Relaxed structures: Ge3Se2Te

In Ge3Se2Te, one Se atom in 8 (site 2 of 2) was replaced by P or S. All runs used one cell of 24 atoms, in which the atoms and the lattice relaxed.

P substituting for Se (site 2 of 2) in Ge3Se2Te (P3m1), 1 in 8, relaxed in r2SCAN+rVV10:
{"group": "P3m1", "cell": {"a": 7.879, "c": 10.632}, "sites": [["Ge", "1a", 0, 0, 0.3183], ["Ge", "1b", "1/3", "2/3", 0.6757], ["Ge", "1c", "2/3", "1/3", 0.9963], ["Ge", "3d", 0.0027, 0.5014, 0.3213], ["Ge", "3d", 0.1559, 0.3119, 0.9909], ["Ge", "3d", 0.329, 0.1645, 0.6836], ["P", "1a", 0, 0, 0.8707], ["Se", "1b", "1/3", "2/3", 0.1999], ["Se", "3d", 0.3318, 0.1659, 0.1954], ["Se", "3d", 0.5012, 0.0024, 0.8732], ["Te", "1c", "2/3", "1/3", 0.5388], ["Te", "3d", 0.1661, 0.3322, 0.5329]]}

P substituting for Se (site 2 of 2) in Ge3Se2Te (P3m1), 1 in 8, relaxed in rVV10:
{"group": "P3m1", "cell": {"a": 8.097, "c": 10.848}, "sites": [["Ge", "1a", 0, 0, 0.3183], ["Ge", "1b", "1/3", "2/3", 0.6778], ["Ge", "1c", "2/3", "1/3", 0.9968], ["Ge", "3d", 0.003, 0.5015, 0.3193], ["Ge", "3d", 0.1561, 0.3123, 0.9906], ["Ge", "3d", 0.3294, 0.1647, 0.683], ["P", "1a", 0, 0, 0.872], ["Se", "1b", "1/3", "2/3", 0.1966], ["Se", "3d", 0.3328, 0.1664, 0.1957], ["Se", "3d", 0.5008, 0.0016, 0.8741], ["Te", "1c", "2/3", "1/3", 0.538], ["Te", "3d", 0.1661, 0.3323, 0.5345]]}

S substituting for Se (site 2 of 2) in Ge3Se2Te (P3m1), 1 in 8, relaxed in r2SCAN+rVV10:
{"group": "P3m1", "cell": {"a": 7.983, "c": 10.534}, "sites": [["Ge", "1a", 0, 0, 0.3194], ["Ge", "1b", "1/3", "2/3", 0.6753], ["Ge", "1c", "2/3", "1/3", 0.9971], ["Ge", "3d", 0.0027, 0.5013, 0.3184], ["Ge", "3d", 0.1614, 0.3229, 0.9974], ["Ge", "3d", 0.3332, 0.1666, 0.6773], ["S", "1a", 0, 0, 0.887], ["Se", "1b", "1/3", "2/3", 0.1954], ["Se", "3d", 0.3325, 0.1662, 0.1961], ["Se", "3d", 0.5006, 0.0012, 0.8752], ["Te", "1c", "2/3", "1/3", 0.5342], ["Te", "3d", 0.1667, 0.3335, 0.53]]}

S substituting for Se (site 2 of 2) in Ge3Se2Te (P3m1), 1 in 8, relaxed in rVV10:
{"group": "P3m1", "cell": {"a": 8.179, "c": 10.76}, "sites": [["Ge", "1a", 0, 0, 0.319], ["Ge", "1b", "1/3", "2/3", 0.6772], ["Ge", "1c", "2/3", "1/3", 0.9971], ["Ge", "3d", 0.0026, 0.5013, 0.3175], ["Ge", "3d", 0.1612, 0.3224, 0.9958], ["Ge", "3d", 0.3332, 0.1666, 0.679], ["S", "1a", 0, 0, 0.8835], ["Se", "1b", "1/3", "2/3", 0.1939], ["Se", "3d", 0.3327, 0.1663, 0.1957], ["Se", "3d", 0.5005, 0.0009, 0.8748], ["Te", "1c", "2/3", "1/3", 0.5356], ["Te", "3d", 0.1666, 0.3332, 0.5324]]}
